Relaxed structures: Li2InGa2As

In Li2InGa2As, one Ga atom in 12 (next to 1 As, 3 In and 3 Li) was replaced by Si or Ge. All runs used one cell of 36 atoms, in which the atoms and the lattice relaxed.

Si substituting for Ga (next to 1 As, 3 In and 3 Li) in Li2InGa2As (P3m1), 1 in 12, relaxed in PBEsol (VASP):
{"group": "P31m", "cell": {"a": 7.618, "c": 13.638}, "sites": [["As", "1a", 0, 0, 0.2179], ["As", "1a", 0, 0, 0.7114], ["As", "2b", "1/3", "2/3", 0.2161], ["As", "2b", "1/3", "2/3", 0.7209], ["Ga", "1a", 0, 0, 0.5202], ["Ga", "2b", "1/3", "2/3", 0.0235], ["Ga", "2b", "1/3", "2/3", 0.529], ["Ga", "3c", 0, 0.3233, 0.778], ["Ga", "3c", 0, 0.3395, 0.2779], ["In", "3c", 0, 0.3255, 0.9796], ["In", "3c", 0, 0.336, 0.4791], ["Li", "3c", 0, 0.6517, 0.8787], ["Li", "3c", 0, 0.6598, 0.1186], ["Li", "3c", 0, 0.667, 0.6174], ["Li", "3c", 0, 0.671, 0.3826], ["Si", "1a", 0, 0, 0.0357]]}

Ge substituting for Ga (next to 1 As, 3 In and 3 Li) in Li2InGa2As (P3m1), 1 in 12, relaxed in PBEsol (VASP):
{"group": "P31m", "cell": {"a": 7.636, "c": 13.642}, "sites": [["As", "1a", 0, 0, 0.2859], ["As", "1a", 0, 0, 0.7793], ["As", "2b", "1/3", "2/3", 0.2802], ["As", "2b", "1/3", "2/3", 0.7822], ["Ga", "1a", 0, 0, 0.4777], ["Ga", "2b", "1/3", "2/3", 0.4717], ["Ga", "2b", "1/3", "2/3", 0.9738], ["Ga", "3c", 0, 0.3278, 0.2237], ["Ga", "3c", 0, 0.3383, 0.7214], ["Ge", "1a", 0, 0, 0.9691], ["In", "3c", 0, 0.3334, 0.022], ["In", "3c", 0, 0.3353, 0.5202], ["Li", "3c", 0, 0.6607, 0.124], ["Li", "3c", 0, 0.6624, 0.8796], ["Li", "3c", 0, 0.6673, 0.3828], ["Li", "3c", 0, 0.6702, 0.6171]]}
